HgGaSeTe (P-6m2)

This crystal was built from InGaSeTe (P-6m2; itself made from InSe by substitution) by replacing In by Hg.

Method
Structure relaxed by PBE+D3(BJ) in the program VASP.

Computing times, on virtual CPUs of a shared server
Method | k-points | One run
PBE+D3(BJ) (VASP) | 10×10×2 | not given
r2SCAN+D3(BJ) (GPAW) | 10×10×2 | 2.5 min on 6 CPUs
One run is the wall time to compute the 8-atom cell from scratch, at fixed geometry with those k-points, plus any analysis of its bands, orbitals and charges, which differs between methods.

A machine-learned potential finds that this structure, once disturbed, distorts and gains at least 91 meV per atom. The density of states is a broadened average over interpolated bands, and can be 20% or more from the value at the Fermi level itself. The orbitals' densities at the program's own Fermi level add up to more than the PBE+D3(BJ) density of states. Two such values in three are over 10% too low, and some by half.

Properties
Property | PBE+D3(BJ)
Formation energy (eV/atom) | −0.108
Volume per atom (Å³) | 30.92
Density of states at E_F (states/eV per atom) | 0.03

It has no band gap in PBE+D3(BJ).

Structure
The crystal is hexagonal (P-6m2). Its primitive cell in POSCAR format:
HgGaSeTe
1.0
4.2884 0 0
-2.1442 3.7139 0
0 0 15.531
Ga Se Hg Te
2 2 2 2
Direct
0 0 0.0792
0 0 0.9208
0 0 0.3561
0 0 0.6439
0.3333 0.6667 0.5998
0.3333 0.6667 0.4002
0.3333 0.6667 0.8454
0.3333 0.6667 0.1546